Relaxed structures: Hf3Zr3Co4Si6

In Hf3Zr3Co4Si6, one Co atom in 12 (site 2 of 2) was replaced by Fe or Ru. All runs used one cell of 48 atoms, in which the atoms and the lattice relaxed.

Hf3Zr3Co4Si6 (Amm2), relaxed in r2SCAN:
{"group": "Amm2", "cell": {"a": 12.803, "b": 3.815, "c": 9.959}, "sites": [["Co", "4c", 0.1708, 0, 0.7216], ["Co", "4c", 0.329, 0, 0.2795], ["Hf", "2b", 0.5, 0, 0.8645], ["Hf", "4c", 0.1337, 0, 0.4233], ["Si", "2a", 0, 0, 0.8345], ["Si", "2b", 0.5, 0, 0.1674], ["Si", "4c", 0.2076, 0, 0.1103], ["Si", "4c", 0.2924, 0, 0.889], ["Zr", "2a", 0, 0, 0.1351], ["Zr", "4c", 0.3662, 0, 0.5756]]}

Hf3Zr3Co4Si6 (Amm2), relaxed in PBEsol:
{"group": "Amm2", "cell": {"a": 12.734, "b": 3.797, "c": 9.906}, "sites": [["Co", "4c", 0.1692, 0, 0.7217], ["Co", "4c", 0.3309, 0, 0.2795], ["Hf", "2b", 0.5, 0, 0.8636], ["Hf", "4c", 0.1337, 0, 0.4241], ["Si", "2a", 0, 0, 0.8355], ["Si", "2b", 0.5, 0, 0.1655], ["Si", "4c", 0.2078, 0, 0.1106], ["Si", "4c", 0.2922, 0, 0.889], ["Zr", "2a", 0, 0, 0.1358], ["Zr", "4c", 0.366, 0, 0.5749]]}

Fe substituting for Co (site 2 of 2) in Hf3Zr3Co4Si6 (Amm2), 1 in 12, relaxed in r2SCAN:
48
Lattice="0.0024 5.7262 -4.9779 0.0024 -5.7262 -4.9779 -12.8067 0 0.0062" pbc="T T T"
Si -3.74 0 -8.853
Si -9.051 0 -8.847
Hf -6.395 0 -8.605
Si 0.005 0 -8.303
Co -8.588 -1.905 -7.756
Co -4.21 -1.905 -7.757
Co -8.588 1.905 -7.756
Co -4.21 1.905 -7.757
Fe -10.612 0 -7.183
Co -2.187 0 -7.182
Si -6.402 -1.908 -6.641
Si -6.402 1.908 -6.641
Zr 0.003 -1.906 -6.321
Zr 0.003 1.906 -6.321
Si -10.145 -1.914 -6.079
Si -2.657 -1.908 -6.072
Si -10.145 1.914 -6.079
Si -2.657 1.908 -6.072
Zr -8.113 -3.82 -5.727
Zr -4.688 -3.816 -5.73
Zr -8.12 0 -5.725
Zr -4.687 0 -5.728
Zr -8.113 3.82 -5.727
Zr -4.688 3.816 -5.73
Hf -11.088 -3.831 -4.195
Hf -1.714 -3.819 -4.212
Hf -11.087 0 -4.215
Hf -1.718 0 -4.208
Hf -11.088 3.831 -4.195
Hf -1.714 3.819 -4.212
Si -9.06 -1.913 -3.863
Si -3.742 -1.91 -3.871
Si -9.06 1.913 -3.863
Si -3.742 1.91 -3.871
Hf -6.398 -1.909 -3.628
Hf -6.398 1.909 -3.628
Si 0.002 -1.91 -3.335
Si 0.002 1.91 -3.335
Co -8.592 0 -2.783
Co -4.221 0 -2.783
Co -10.622 -1.903 -2.202
Co -2.183 -1.912 -2.202
Co -10.622 1.903 -2.202
Co -2.183 1.912 -2.202
Si -6.404 0 -1.665
Zr 0.001 0 -1.347
Si -10.144 0 -1.101
Si -2.659 0 -1.1

Fe substituting for Co (site 2 of 2) in Hf3Zr3Co4Si6 (Amm2), 1 in 12, relaxed in PBEsol:
48
Lattice="0.0016 5.6979 -4.9531 0.0016 -5.6979 -4.9531 -12.7363 0 0.0042" pbc="T T T"
Si -9.004 0 -8.808
Si -3.719 0 -8.812
Hf -6.362 0 -8.554
Si 0.002 0 -8.274
Co -8.522 -1.893 -7.716
Co -4.211 -1.896 -7.72
Co -8.522 1.893 -7.716
Co -4.211 1.896 -7.72
Fe -10.574 0 -7.149
Co -2.157 0 -7.149
Si -6.368 -1.898 -6.593
Si -6.368 1.898 -6.593
Zr -12.731 -1.891 -6.293
Zr -12.731 1.891 -6.293
Si -10.087 -1.905 -6.047
Si -2.646 -1.898 -6.045
Si -10.087 1.905 -6.047
Si -2.646 1.898 -6.045
Zr -8.072 -3.801 -5.694
Zr -4.661 -3.797 -5.697
Zr -8.077 0 -5.689
Zr -4.66 0 -5.694
Zr -8.072 3.801 -5.694
Zr -4.661 3.797 -5.697
Hf -11.028 -3.811 -4.184
Hf -1.705 -3.8 -4.201
Hf -11.025 0 -4.199
Hf -1.709 0 -4.194
Hf -11.028 3.811 -4.184
Hf -1.705 3.8 -4.201
Si -3.72 -1.901 -3.853
Si -3.72 1.901 -3.853
Si -9.011 -1.905 -3.844
Si -9.011 1.905 -3.844
Hf -6.364 -1.899 -3.603
Hf -6.364 1.899 -3.603
Si 0.001 -1.902 -3.326
Si 0.001 1.902 -3.326
Co -8.523 0 -2.769
Co -4.221 0 -2.771
Co -10.585 -1.894 -2.194
Co -2.151 -1.903 -2.193
Co -10.585 1.894 -2.194
Co -2.151 1.903 -2.193
Si -6.368 0 -1.641
Zr 0 0 -1.347
Si -10.087 0 -1.098
Si -2.648 0 -1.098

Ru substituting for Co (site 2 of 2) in Hf3Zr3Co4Si6 (Amm2), 1 in 12, relaxed in r2SCAN:
48
Lattice="-0.0015 5.7364 -4.9949 -0.0015 -5.7364 -4.9949 -12.8242 0 -0.0038" pbc="T T T"
Si -9.04 0 -8.918
Si -3.752 0 -8.891
Hf -6.404 0 -8.634
Si -0.053 0 -8.364
Co -8.593 -1.906 -7.779
Co -4.219 -1.908 -7.787
Co -8.593 1.906 -7.779
Co -4.219 1.908 -7.787
Ru -10.668 0 -7.192
Co -2.211 0 -7.212
Si -6.412 -1.91 -6.668
Si -6.412 1.91 -6.668
Zr -0.001 -1.912 -6.346
Zr -0.001 1.912 -6.346
Si -10.139 -1.973 -6.066
Si -2.668 -1.908 -6.1
Si -2.668 1.908 -6.1
Si -10.139 1.973 -6.066
Zr -8.114 -3.837 -5.752
Zr -4.697 -3.823 -5.756
Zr -8.114 3.837 -5.752
Zr -4.697 3.823 -5.756
Zr -8.118 0 -5.728
Zr -4.699 0 -5.748
Hf -11.119 -3.826 -4.243
Hf -1.732 -3.815 -4.238
Hf -11.1 0 -4.199
Hf -1.733 0 -4.223
Hf -11.119 3.826 -4.243
Hf -1.732 3.815 -4.238
Si -9.069 -1.928 -3.871
Si -3.753 -1.915 -3.89
Si -9.069 1.928 -3.871
Si -3.753 1.915 -3.89
Hf -6.405 -1.921 -3.643
Hf -6.405 1.921 -3.643
Si -0.01 -1.916 -3.348
Si -0.01 1.916 -3.348
Co -8.602 0 -2.801
Co -4.221 0 -2.8
Co -10.645 -1.897 -2.224
Co -2.196 -1.918 -2.214
Co -10.645 1.897 -2.224
Co -2.196 1.918 -2.214
Si -6.402 0 -1.691
Zr -0.004 0 -1.355
Si -10.157 0 -1.117
Si -2.666 0 -1.112

Ru substituting for Co (site 2 of 2) in Hf3Zr3Co4Si6 (Amm2), 1 in 12, relaxed in PBEsol:
48
Lattice="-0.002 5.708 -4.9697 -0.002 -5.708 -4.9697 -12.7562 0 -0.0051" pbc="T T T"
Si -8.991 0 -8.882
Si -3.731 0 -8.849
Hf -6.369 0 -8.582
Si -0.056 0 -8.331
Co -8.53 -1.89 -7.739
Co -4.221 -1.898 -7.749
Co -8.53 1.89 -7.739
Co -4.221 1.898 -7.749
Ru -10.618 0 -7.161
Co -2.182 0 -7.177
Si -6.379 -1.9 -6.618
Si -6.379 1.9 -6.618
Zr -12.757 -1.901 -6.325
Zr -12.757 1.901 -6.325
Si -2.657 -1.899 -6.072
Si -2.657 1.899 -6.072
Si -10.083 -1.965 -6.033
Si -10.083 1.965 -6.033
Zr -8.074 -3.817 -5.718
Zr -4.671 -3.804 -5.722
Zr -8.078 0 -5.691
Zr -4.673 0 -5.713
Zr -8.074 3.817 -5.718
Zr -4.671 3.804 -5.722
Hf -11.062 -3.81 -4.229
Hf -1.723 -3.796 -4.227
Hf -11.041 0 -4.187
Hf -1.723 0 -4.211
Hf -11.062 3.81 -4.229
Hf -1.723 3.796 -4.227
Si -3.731 -1.905 -3.871
Si -3.731 1.905 -3.871
Si -9.022 -1.921 -3.847
Si -9.022 1.921 -3.847
Hf -6.371 -1.91 -3.617
Hf -6.371 1.91 -3.617
Si -0.012 -1.907 -3.339
Si -0.012 1.907 -3.339
Co -8.533 0 -2.788
Co -4.222 0 -2.787
Co -10.614 -1.89 -2.215
Co -2.165 -1.908 -2.205
Co -10.614 1.89 -2.215
Co -2.165 1.908 -2.205
Si -6.368 0 -1.664
Zr -0.005 0 -1.356
Si -10.101 0 -1.117
Si -2.655 0 -1.11
